Crystal record: Hg2Ge2Sb3As (C2)

Hg2Ge2Sb3As was derived from Hg2Ge2P3As (C2) by replacing P by Sb.

How was it computed?
The geometry is from r2SCAN (500 eV cutoff) under symmetry constraints. Values from the machine-learned potential PET-OMat-S follow a separate relaxation.

Computing times, on virtual CPUs of a shared AMD EPYC server
Method | k-points | One run
r2SCAN | 7×7×7 | 2.2 min on 2 CPUs
r2SCAN+rVV10 | 7×7×7 | 69 s on 2 CPUs
HSE06 | 7×7×7 | 87 s on 16 CPUs
PET-OMat-S | n/a | under 1 s on 1 CPU
One run is the wall time to compute the 8-atom cell from scratch, at fixed geometry with those k-points, plus any analysis of its bands, orbitals and charges, which differs between methods.

The density of states is a broadened average over interpolated bands, and can be 20% or more from the value at the Fermi level itself.

Where are the atoms?
The crystal is monoclinic (C2). Its primitive cell in POSCAR format:
Hg2Ge2Sb3As
1.0
6.8632 -3.1496 0.005
6.8632 3.1496 0.005
-2.9403 0 5.5346
Sb Ge As Hg
3 2 1 2
Direct
0.7358 0.2642 0.5
0.0067 0.492 0.2673
0.508 0.9933 0.7327
0.6178 0.6232 0.3585
0.3768 0.3822 0.6415
0.2808 0.7192 0
0.1434 0.0976 0.8807
0.9024 0.8566 0.1193

What does the calculation predict?
Property | r2SCAN | PET-OMat-S
Formation energy (eV/atom) | 0.063 | 0.085
Volume per atom (Å³) | 29.92 | 31.25
Bulk modulus (GPa) | n/a | 42
Density of states at E_F (states/eV per atom) | 0.04 | n/a
Highest phonon at Γ (cm⁻¹) | 236 | 222

It has no band gap in r2SCAN.

What is known of its stability?
At 0 K, r2SCAN finds no imaginary vibration at the zone centre. In r2SCAN it is unstable against its elements.